BaMgTa2N4 (I-4m2)

BaMgTa2N4 was modelled from SrMgTa2N4 (I-4m2; itself made from MgZrN2 by substitution) by replacing Sr by Ba.

The geometry is from PBE (Quantum ESPRESSO, 80 Ry cutoff) under symmetry constraints. Values from the machine-learned potential PET-OMat-S follow a separate relaxation.

Computing times, on virtual CPUs of a shared server
Method | k-points | One run
PBE (Quantum ESPRESSO) | 12×12×12 | 4.4 min on 16 CPUs
PET-OMat-S | n/a | under 1 s on 1 CPU
One run is the wall time to compute the 8-atom cell from scratch, at fixed geometry with those k-points, plus any analysis of its bands, orbitals and charges, which differs between methods.

A machine-learned potential finds that this structure, once disturbed, distorts and gains at least 583 meV per atom. The density of states is a broadened average over interpolated bands, and can be 20% or more from the value at the Fermi level itself.

Property | Method and value
Formation energy (eV/atom) | PBE gives −0.393, PET-OMat-S gives −0.384
Volume per atom (Å³) | PBE gives 13.51, PET-OMat-S gives 13.70
Density of states at E_F (states/eV per atom) | PBE gives 0.34

It has no band gap in PBE, and the states at the Fermi level are mainly Ta d. In VASP, PBE gives a formation energy of −0.326 eV/atom. Local-orbital PBE in the program SIESTA disagrees on the formation energy, giving −0.578 eV/atom.

At 0 K, PET-OMat-S finds it unstable, with imaginary vibration at the zone centre (down to 285i cm⁻¹).

The crystal is tetragonal (I-4m2). Its primitive cell in extended XYZ format, in Å:
8
Lattice="-2.3632 2.3632 4.8379 2.3632 -2.3632 4.8379 2.3632 2.3632 -4.8379" pbc="T T T"
N 0 2.363 0.38
N 0 0 2.105
N 0 2.363 4.458
N 0 0 7.571
Mg 2.363 0 2.419
Ba 0 0 4.838
Ta 0 2.363 2.419
Ta 0 0 0